CsMgKTe2 (C2/m)

CsMgKTe2 was derived from CsMgTlTe2 (C2/m) by replacing Tl by K.

Structure relaxed by r2SCAN in the program VASP. Relaxed separately: the hybrid HSE06 (VASP) and PBEsol (VASP).

Computing times, on virtual CPUs of a shared Intel Xeon server
Method | k-points | One run
r2SCAN (VASP) | 6×6×3 | 3.8 min on 4 CPUs
PBEsol (VASP) | 6×6×3 | 6 min on 1 CPU
mBJ (VASP) | 6×6×3 | 7.8 min on 2 CPUs
r2SCANh (VASP) | 3×3×2 | 1.8 min on 12 CPUs
HSE06 (VASP) | 3×3×2 | 3.2 min on 16 CPUs
One run is the wall time to compute the 10-atom cell from scratch, at fixed geometry with those k-points, plus any analysis of its bands, orbitals and charges, which differs between methods. Semilocal runs correct the energies, forces and stresses of HSE06 (VASP) for a coarse k-mesh, and a single run's time leaves them out.

An atom moved by 0.8 Å as the cell relaxed, so its bonds may not be those that it was built with. Spin-orbit coupling is left out of the properties listed below, though the crystal holds Te. The HSE06 k-mesh is coarse, which can put its gap about 0.05 eV off.

The crystal is monoclinic (C2/m). Its primitive cell in JSON:
{"lattice_angstrom": [[0.0, -4.8513, 0.0], [-10.0749, 2.4257, -0.6393], [4.627, 0.0, -8.613]], "species": ["Mg", "Mg", "Te", "Te", "Te", "Te", "Cs", "Cs", "K", "K"], "fractional": [[0.9456, 0.8913, 0.6], [0.0544, 0.1087, 0.4], [0.8999, 0.7997, 0.2858], [0.1001, 0.2003, 0.7142], [0.606, 0.2121, 0.3066], [0.394, 0.7879, 0.6934], [0.7442, 0.4885, 0.7119], [0.2558, 0.5115, 0.2881], [0.5756, 0.1513, 0.9249], [0.4244, 0.8487, 0.0751]]}

At 0 K, PBEsol finds no imaginary vibration at the zone centre.

Band gap (eV): r2SCAN gives 2.03, HSE06 gives 2.34, PBEsol gives 1.59
Formation energy (eV/atom): r2SCAN gives −1.194, HSE06 gives −1.130, PBEsol gives −0.976
Volume per atom (Å³): r2SCAN gives 43.53, HSE06 gives 44.01, PBEsol gives 42.38
Bulk modulus (GPa): r2SCAN gives 13, PBEsol gives 13

In r2SCAN the gap is nearly direct; the valence edge is mainly Te p; the conduction edge is mainly Te s and Mg s. mBJ in the program VASP disagrees on the band gap, giving 3.00 eV.